Crystal record: Cs3RbPd2TeSe3 (P1)

Cs3RbPd2TeSe3 was built from Cs2PdTe2 (Immm) by replacing 25% of the Cs by Rb in an ordered pattern, then replacing 75% of the Te by Se in an ordered pattern.

How was it computed?
r2SCAN: meta-GGA DFT, gave the structure
HSE06: hybrid DFT, at the r2SCAN geometry
PBEsol: plane-wave DFT, relaxed for itself

Computing times, on virtual CPUs of a shared AMD EPYC server
Method | k-points | One run
r2SCAN | 4×4×4 | 3 min on 1 CPU
PBEsol | 4×4×4 | 91 s on 1 CPU
HSE06 | 2×2×2 | 75 s on 1 CPU
One run is the wall time to compute the 10-atom cell from scratch, at fixed geometry with those k-points, plus any analysis of its bands, orbitals and charges, which differs between methods.

Spin-orbit coupling is left out of the properties listed below, though the crystal holds Te. A review of the runs doubts the mean static permittivity from r2SCAN, as the k-mesh, or the interpolation on it, may be too coarse.

What does the calculation predict?
Property | Method and value
Band gap (eV) | r2SCAN gives 1.09, HSE06 gives 1.71, PBEsol gives 0.81
Formation energy (eV/atom) | r2SCAN gives −1.026, PBEsol gives −0.875
Volume per atom (Å³) | r2SCAN gives 33.56, PBEsol gives 32.04
Mean static permittivity | r2SCAN gives 9.6

In r2SCAN the gap is indirect; the valence edge is mainly Se p and Pd d.

What is known of its stability?
At 0 K, r2SCAN finds no imaginary vibration at the zone centre. Its r2SCAN energy of mixing from Cs3RbPd2Te4 and Cs3RbPd2Se4 in the C2 structure is +9 meV/atom.

Where are the atoms?
data_Cs3RbPd2TeSe3
_symmetry_space_group_name_H-M 'P1'
_symmetry_Int_Tables_number 1
_cell_length_a 6.959
_cell_length_b 6.998
_cell_length_c 7.812
_cell_angle_alpha 106.22
_cell_angle_beta 106.4
_cell_angle_gamma 100.74
loop_
_atom_site_label
_atom_site_fract_x
_atom_site_fract_y
_atom_site_fract_z
Pd1 0.0056 0.006 0.7476
Pd2 0.0097 0.0097 0.2601
Se1 0.2109 0.2208 0.611
Se2 0.2062 0.1985 0.099
Te1 0.7985 0.7871 0.8982
Se3 0.7984 0.8058 0.3987
Rb1 0.3067 0.6848 0.001
Cs1 0.2925 0.6904 0.4889
Cs2 0.687 0.3016 0.004
Cs3 0.6846 0.2952 0.4915